Relaxed structures: Mo2SeTe3

In Mo2SeTe3, every Mo atom was replaced by V, Sn, W or Re. Each began in the structure of Mo2SeTe3, and the atoms and the lattice relaxed within its symmetry.

V2SeTe3 (P3m1), spin-polarized, relaxed in rev-vdW-DF2 (VASP):
{"group": "P3m1", "cell": {"a": 3.516, "c": 13.414}, "sites": [["Se", "1a", 0, 0, 0.1259], ["Te", "1a", 0, 0, 0.3709], ["Te", "1c", "2/3", "1/3", 0.6244], ["Te", "1c", "2/3", "1/3", 0.8877], ["V", "1a", 0, 0, 0.7561], ["V", "1c", "2/3", "1/3", 0.235]]}

V2SeTe3 (P3m1), held on the lattice of Mo2SeTe3, spin-polarized, relaxed in rev-vdW-DF2 (VASP):
{"group": "P3m1", "cell": {"a": 3.476, "c": 13.805}, "sites": [["Se", "1a", 0, 0, 0.127], ["Te", "1a", 0, 0, 0.3674], ["Te", "1c", "2/3", "1/3", 0.6277], ["Te", "1c", "2/3", "1/3", 0.8865], ["V", "1a", 0, 0, 0.7572], ["V", "1c", "2/3", "1/3", 0.2342]]}
